Relaxed structures: CdZnO2

Hydrostatic pressure was applied to CdZnO2. The atoms and the lattice relaxed at each pressure.

CdZnO2 (I41/amd), at 2.5 GPa, relaxed in r2SCAN (VASP):
{"group": "I4_1/amd", "origin": 2, "cell": {"a": 4.553, "c": 8.801}, "sites": [["Cd", "4b", 0, 0.25, 0.375], ["O", "8e", 0, 0.25, 0.105], ["Zn", "4a", 0, 0.25, 0.875]]}

CdZnO2 (I41/amd), at 2.5 GPa, relaxed in PBEsol (VASP):
{"group": "I4_1/amd", "origin": 2, "cell": {"a": 4.533, "c": 8.808}, "sites": [["Cd", "4b", 0, 0.25, 0.375], ["O", "8e", 0, 0.25, 0.105], ["Zn", "4a", 0, 0.25, 0.875]]}

CdZnO2 (I41/amd), at 5 GPa, relaxed in r2SCAN (VASP):
{"group": "I4_1/amd", "origin": 2, "cell": {"a": 4.528, "c": 8.774}, "sites": [["Cd", "4b", 0, 0.25, 0.375], ["O", "8e", 0, 0.25, 0.1051], ["Zn", "4a", 0, 0.25, 0.875]]}

CdZnO2 (I41/amd), at 5 GPa, relaxed in PBEsol (VASP):
{"group": "I4_1/amd", "origin": 2, "cell": {"a": 4.508, "c": 8.779}, "sites": [["Cd", "4b", 0, 0.25, 0.375], ["O", "8e", 0, 0.25, 0.1051], ["Zn", "4a", 0, 0.25, 0.875]]}

CdZnO2 (I41/amd), at 10 GPa, relaxed in r2SCAN (VASP):
{"group": "I4_1/amd", "origin": 2, "cell": {"a": 4.484, "c": 8.723}, "sites": [["Cd", "4b", 0, 0.25, 0.375], ["O", "8e", 0, 0.25, 0.1053], ["Zn", "4a", 0, 0.25, 0.875]]}

CdZnO2 (I41/amd), at 10 GPa, relaxed in PBEsol (VASP):
{"group": "I4_1/amd", "origin": 2, "cell": {"a": 4.466, "c": 8.721}, "sites": [["Cd", "4b", 0, 0.25, 0.375], ["O", "8e", 0, 0.25, 0.1053], ["Zn", "4a", 0, 0.25, 0.875]]}
